Sn4C3Ge (Amm2)

This crystal was built from Si4C3Ge (Amm2; itself made from SiC by substitution) by replacing Si by Sn.

Method
The geometry is from PBEsol (VASP, 520 eV cutoff) under symmetry constraints. Values from the machine-learned potential MACE-MPA-0 follow a separate relaxation.

Computing times, on virtual CPUs of a shared server
Method | k-points | One run
PBEsol (VASP) | 10×6×6 | not given
MS2 (GPAW) | 10×6×6 | 5 min on 8 CPUs
MACE-MPA-0 | n/a | under 1 s on 1 CPU
One run is the wall time to compute the 8-atom cell from scratch, at fixed geometry with those k-points, plus any analysis of its bands, orbitals and charges, which differs between methods.

The density of states is a broadened average over interpolated bands, and can be 20% or more from the value at the Fermi level itself. The formation energy's elemental references include diamond-cubic C.

Structure
data_Sn4C3Ge
_symmetry_space_group_name_H-M 'Amm2'
_symmetry_Int_Tables_number 38
_cell_length_a 3.696
_cell_length_b 7.577
_cell_length_c 10.732
_cell_angle_alpha 90
_cell_angle_beta 90
_cell_angle_gamma 90
loop_
_atom_site_label
_atom_site_fract_x
_atom_site_fract_y
_atom_site_fract_z
C1 0.5 0.2509 0.2495
C2 0 0 0.5005
Sn1 0.5 0 0.375
Sn2 0 0.2727 0.1343
Sn3 0.5 0 0.8514
Ge1 0 0 0.0056

Properties
Property | Method and value
Formation energy (eV/atom) | PBEsol gives 0.798, MACE-MPA-0 gives 0.712
Volume per atom (Å³) | PBEsol gives 18.78, MACE-MPA-0 gives 19.11
Bulk modulus (GPa) | MACE-MPA-0 gives 114
Density of states at E_F (states/eV per atom) | PBEsol gives 0.11

It has no band gap in PBEsol.

Stability
At 0 K, MACE-MPA-0 finds no imaginary vibration in a supercell of 64 atoms. In PBEsol it is unstable against its elements.